Y2AsTe (R-3m)

This crystal was derived from Y2PTe (R-3m) by replacing P by As.

How was it computed?
r2SCAN: meta-GGA DFT (our DFT code), gave the structure
HSE06: hybrid DFT (our DFT code), relaxed for itself

Computing times, on virtual CPUs of a shared AMD EPYC server
Method | k-points | One run
r2SCAN (our DFT code) | 12×12×12 | 60 s on 1 CPU
SCAN (VASP) | 12×12×12 | not given
r2SCAN-L (VASP) | 12×12×12 | not given
HSE06 (our DFT code) | 10×10×10 | 38 s on 12 CPUs
One run is the wall time to compute the 4-atom cell from scratch, at fixed geometry with those k-points, plus any analysis of its bands, orbitals and charges, which differs between methods.

The plasma energy is the unscreened one, from the bands' slopes on the Fermi surface, which was sampled on a fine grid of its own, and not on the k-mesh. It is not the plasmon's energy, which is shifted by transitions between bands. Among metals that have been measured, Drude fits to optical data mostly come within 10% of such values for simple and noble metals. They are up to about 40% lower for transition metals and their compounds, and lower still for strongly correlated ones. The mean over directions is a root mean square. The resistivity is only the part that phonons cause in a perfect, ordered crystal, by the Boltzmann equation with harmonic phonons and no thermal expansion. In tests, half of 74 compounds measured 1.1 to 2 times r2SCAN's value, or 1.2 to 2.1 times PBEsol's, in part from their defects. A quarter measured more, carbides often several times as much, and a few about a third less than was computed. The mean over directions is the inverse of the mean conductivity, and is near a polycrystal's value. HSE06 tends to make a metal's bands too wide and its moments too large, so a GGA is often nearer to measurement.

Where are the atoms?
data_Y2AsTe
_symmetry_space_group_name_H-M 'R-3m'
_symmetry_Int_Tables_number 166
_cell_length_a 4.199
_cell_length_b 4.199
_cell_length_c 21.199
_cell_angle_alpha 90
_cell_angle_beta 90
_cell_angle_gamma 120
loop_
_atom_site_label
_atom_site_fract_x
_atom_site_fract_y
_atom_site_fract_z
As1 0 0 0
Y1 0 0 0.2609
Te1 0 0 0.5

What does the calculation predict?
Formation energy (eV/atom): r2SCAN gives −1.779, HSE06 gives −1.759
Volume per atom (Å³): r2SCAN gives 26.98, HSE06 gives 26.70
Resistivity from phonons at 300 K (mean over directions), in μΩ cm: r2SCAN gives 25.3
Drude plasma energy (mean over directions), in eV: r2SCAN gives 3.99

It has no band gap in r2SCAN, and the states at the Fermi level are mainly Y d. It has none in HSE06 either.

What is known of its stability?
At 0 K, r2SCAN finds no imaginary vibration in a supercell of 256 atoms.